Relaxed structures: TaCoNiSi3

In TaCoNiSi3, one Si atom in 12 (next to 3 Co and 1 Ni) was replaced by Al, As or In. All runs used one cell of 24 atoms, in which the atoms and the lattice relaxed.

TaCoNiSi3 (R3m), relaxed in r2SCAN+SOC:
{"group": "R3m", "cell": {"a": 3.858, "c": 19.371}, "sites": [["Co", "3a", 0, 0, 0.4968], ["Ni", "3a", 0, 0, 0.0023], ["Si", "3a", 0, 0, 0.1233], ["Si", "3a", 0, 0, 0.378], ["Si", "3a", 0, 0, 0.6266], ["Ta", "3a", 0, 0, 0.8731]]}

TaCoNiSi3 (R3m), relaxed in HSE06:
{"group": "R3m", "cell": {"a": 3.85, "c": 19.309}, "sites": [["Co", "3a", 0, 0, 0.5033], ["Ni", "3a", 0, 0, 0.9976], ["Si", "3a", 0, 0, 0.3733], ["Si", "3a", 0, 0, 0.6218], ["Si", "3a", 0, 0, 0.8766], ["Ta", "3a", 0, 0, 0.1273]]}

Al substituting for Si (next to 3 Co and 1 Ni) in TaCoNiSi3 (R3m), 1 in 12, relaxed in r2SCAN:
{"group": "R3m", "cell": {"a": 7.715, "c": 19.602}, "sites": [["Al", "3a", 0, 0, 0.1206], ["Co", "3a", 0, 0, 0.495], ["Co", "9b", 0.003, 0.5015, 0.4978], ["Ni", "3a", 0, 0, 0.9988], ["Ni", "9b", 0.1669, 0.3339, 0.3358], ["Si", "3a", 0, 0, 0.3785], ["Si", "3a", 0, 0, 0.6266], ["Si", "9b", 0.0003, 0.5001, 0.6257], ["Si", "9b", 0.1669, 0.3339, 0.4567], ["Si", "9b", 0.1673, 0.3347, 0.7135], ["Ta", "3a", 0, 0, 0.8725], ["Ta", "9b", 0.1671, 0.3342, 0.2065]]}

Al substituting for Si (next to 3 Co and 1 Ni) in TaCoNiSi3 (R3m), 1 in 12, relaxed in PBEsol:
{"group": "R3m", "cell": {"a": 7.702, "c": 19.559}, "sites": [["Al", "3a", 0, 0, 0.121], ["Co", "3a", 0, 0, 0.4951], ["Co", "9b", 0.0029, 0.5015, 0.498], ["Ni", "3a", 0, 0, 0.9988], ["Ni", "9b", 0.167, 0.3339, 0.3358], ["Si", "3a", 0, 0, 0.3783], ["Si", "3a", 0, 0, 0.626], ["Si", "9b", 0.0001, 0.5, 0.6252], ["Si", "9b", 0.1669, 0.3339, 0.457], ["Si", "9b", 0.1674, 0.3347, 0.7133], ["Ta", "3a", 0, 0, 0.8727], ["Ta", "9b", 0.1672, 0.3345, 0.2068]]}

Al substituting for Si (next to 3 Co and 1 Ni) in TaCoNiSi3 (R3m), 1 in 12, relaxed in r2SCAN+SOC:
{"group": "R3m", "cell": {"a": 7.715, "c": 19.597}, "sites": [["Al", "3a", 0, 0, 0.8794], ["Co", "3a", 0, 0, 0.5049], ["Co", "9b", 0.1682, 0.3363, 0.8355], ["Ni", "3a", 0, 0, 0.0012], ["Ni", "9b", 0.0005, 0.5003, 0.9976], ["Si", "3a", 0, 0, 0.3735], ["Si", "3a", 0, 0, 0.6214], ["Si", "9b", 0.0006, 0.5003, 0.8767], ["Si", "9b", 0.0014, 0.5007, 0.6198], ["Si", "9b", 0.1668, 0.3336, 0.7077], ["Ta", "3a", 0, 0, 0.1275], ["Ta", "9b", 0.0008, 0.5004, 0.1268]]}

Al substituting for Si (next to 3 Co and 1 Ni) in TaCoNiSi3 (R3m), 1 in 12, relaxed in HSE06:
{"group": "R3m", "cell": {"a": 7.695, "c": 19.554}, "sites": [["Al", "3a", 0, 0, 0.1207], ["Co", "3a", 0, 0, 0.4948], ["Co", "9b", 0.0029, 0.5015, 0.4978], ["Ni", "3a", 0, 0, 0.9989], ["Ni", "9b", 0.167, 0.334, 0.3358], ["Si", "3a", 0, 0, 0.3788], ["Si", "3a", 0, 0, 0.6266], ["Si", "9b", 0.0004, 0.5002, 0.6258], ["Si", "9b", 0.167, 0.3339, 0.4568], ["Si", "9b", 0.1673, 0.3347, 0.7139], ["Ta", "3a", 0, 0, 0.872], ["Ta", "9b", 0.167, 0.3341, 0.206]]}

As substituting for Si (next to 3 Co and 1 Ni) in TaCoNiSi3 (R3m), 1 in 12, relaxed in r2SCAN:
{"group": "R3m", "cell": {"a": 7.741, "c": 19.441}, "sites": [["As", "3a", 0, 0, 0.1252], ["Co", "3a", 0, 0, 0.4981], ["Co", "9b", 0.0036, 0.5018, 0.4962], ["Ni", "3a", 0, 0, 0.0033], ["Ni", "9b", 0.0006, 0.5003, 0.0025], ["Si", "3a", 0, 0, 0.3791], ["Si", "3a", 0, 0, 0.6259], ["Si", "9b", 0.0011, 0.5006, 0.1236], ["Si", "9b", 0.009, 0.5045, 0.3759], ["Si", "9b", 0.1672, 0.3344, 0.9595], ["Ta", "3a", 0, 0, 0.8739], ["Ta", "9b", 0.1674, 0.3347, 0.2071]]}

As substituting for Si (next to 3 Co and 1 Ni) in TaCoNiSi3 (R3m), 1 in 12, relaxed in PBEsol:
{"group": "R3m", "cell": {"a": 7.726, "c": 19.407}, "sites": [["As", "3a", 0, 0, 0.8748], ["Co", "3a", 0, 0, 0.5016], ["Co", "9b", 0.1683, 0.3367, 0.837], ["Ni", "3a", 0, 0, 0.9968], ["Ni", "9b", 0.1671, 0.3342, 0.3308], ["Si", "3a", 0, 0, 0.3747], ["Si", "3a", 0, 0, 0.6211], ["Si", "9b", 0.001, 0.5005, 0.3744], ["Si", "9b", 0.1673, 0.3345, 0.2093], ["Si", "9b", 0.1709, 0.3418, 0.9576], ["Ta", "3a", 0, 0, 0.1259], ["Ta", "9b", 0.001, 0.5005, 0.126]]}

As substituting for Si (next to 3 Co and 1 Ni) in TaCoNiSi3 (R3m), 1 in 12, relaxed in r2SCAN+SOC:
{"group": "R3m", "cell": {"a": 7.741, "c": 19.43}, "sites": [["As", "3a", 0, 0, 0.1252], ["Co", "3a", 0, 0, 0.4981], ["Co", "9b", 0.0035, 0.5018, 0.4963], ["Ni", "3a", 0, 0, 0.0033], ["Ni", "9b", 0.0006, 0.5003, 0.0025], ["Si", "3a", 0, 0, 0.379], ["Si", "3a", 0, 0, 0.6259], ["Si", "9b", 0.0011, 0.5005, 0.1236], ["Si", "9b", 0.0091, 0.5045, 0.3759], ["Si", "9b", 0.1672, 0.3344, 0.9595], ["Ta", "3a", 0, 0, 0.874], ["Ta", "9b", 0.1674, 0.3348, 0.2071]]}

As substituting for Si (next to 3 Co and 1 Ni) in TaCoNiSi3 (R3m), 1 in 12, relaxed in HSE06:
{"group": "R3m", "cell": {"a": 7.72, "c": 19.38}, "sites": [["As", "3a", 0, 0, 0.8747], ["Co", "3a", 0, 0, 0.501], ["Co", "9b", 0.1688, 0.3376, 0.8378], ["Ni", "3a", 0, 0, 0.9965], ["Ni", "9b", 0.1669, 0.3337, 0.3306], ["Si", "3a", 0, 0, 0.3741], ["Si", "3a", 0, 0, 0.62], ["Si", "9b", 0.0024, 0.5012, 0.3739], ["Si", "9b", 0.1674, 0.3349, 0.2096], ["Si", "9b", 0.1712, 0.3423, 0.9574], ["Ta", "3a", 0, 0, 0.1266], ["Ta", "9b", 0.0005, 0.5002, 0.1265]]}

In substituting for Si (next to 3 Co and 1 Ni) in TaCoNiSi3 (R3m), 1 in 12, relaxed in r2SCAN:
{"group": "R3m", "cell": {"a": 7.773, "c": 19.72}, "sites": [["Co", "3a", 0, 0, 0.4951], ["Co", "9b", 0.0098, 0.5049, 0.4993], ["In", "3a", 0, 0, 0.1195], ["Ni", "3a", 0, 0, 0.9952], ["Ni", "9b", 0.167, 0.3339, 0.3357], ["Si", "3a", 0, 0, 0.3784], ["Si", "3a", 0, 0, 0.6266], ["Si", "9b", 0.0001, 0.5001, 0.6248], ["Si", "9b", 0.0074, 0.5037, 0.3794], ["Si", "9b", 0.1669, 0.3338, 0.4574], ["Ta", "3a", 0, 0, 0.8728], ["Ta", "9b", 0.1689, 0.3378, 0.2074]]}

In substituting for Si (next to 3 Co and 1 Ni) in TaCoNiSi3 (R3m), 1 in 12, relaxed in PBEsol:
{"group": "R3m", "cell": {"a": 7.758, "c": 19.673}, "sites": [["Co", "3a", 0, 0, 0.5047], ["Co", "9b", 0.1715, 0.3429, 0.8338], ["In", "3a", 0, 0, 0.8802], ["Ni", "3a", 0, 0, 0.0047], ["Ni", "9b", 0.0005, 0.5002, 0.9976], ["Si", "3a", 0, 0, 0.3741], ["Si", "3a", 0, 0, 0.6218], ["Si", "9b", 0.0001, 0.5, 0.3755], ["Si", "9b", 0.0003, 0.5002, 0.8757], ["Si", "9b", 0.1701, 0.3403, 0.9542], ["Ta", "3a", 0, 0, 0.127], ["Ta", "9b", 0.0043, 0.5022, 0.1257]]}

In substituting for Si (next to 3 Co and 1 Ni) in TaCoNiSi3 (R3m), 1 in 12, relaxed in r2SCAN+SOC:
{"group": "R3m", "cell": {"a": 7.773, "c": 19.715}, "sites": [["Co", "3a", 0, 0, 0.5048], ["Co", "9b", 0.1715, 0.3431, 0.834], ["In", "3a", 0, 0, 0.8805], ["Ni", "3a", 0, 0, 0.0049], ["Ni", "9b", 0.0006, 0.5003, 0.9976], ["Si", "3a", 0, 0, 0.3734], ["Si", "3a", 0, 0, 0.6215], ["Si", "9b", 0.0005, 0.5003, 0.876], ["Si", "9b", 0.1667, 0.3335, 0.7085], ["Si", "9b", 0.1704, 0.3407, 0.9539], ["Ta", "3a", 0, 0, 0.1272], ["Ta", "9b", 0.0044, 0.5022, 0.1259]]}

In substituting for Si (next to 3 Co and 1 Ni) in TaCoNiSi3 (R3m), 1 in 12, relaxed in HSE06:
{"group": "R3m", "cell": {"a": 7.752, "c": 19.674}, "sites": [["Co", "3a", 0, 0, 0.505], ["Co", "9b", 0.1716, 0.3431, 0.8341], ["In", "3a", 0, 0, 0.8806], ["Ni", "3a", 0, 0, 0.0049], ["Ni", "9b", 0.0007, 0.5004, 0.9975], ["Si", "3a", 0, 0, 0.3735], ["Si", "3a", 0, 0, 0.6212], ["Si", "9b", 0.0005, 0.5003, 0.8758], ["Si", "9b", 0.1667, 0.3334, 0.7084], ["Si", "9b", 0.1704, 0.3409, 0.9535], ["Ta", "3a", 0, 0, 0.1277], ["Ta", "9b", 0.0042, 0.5021, 0.1264]]}
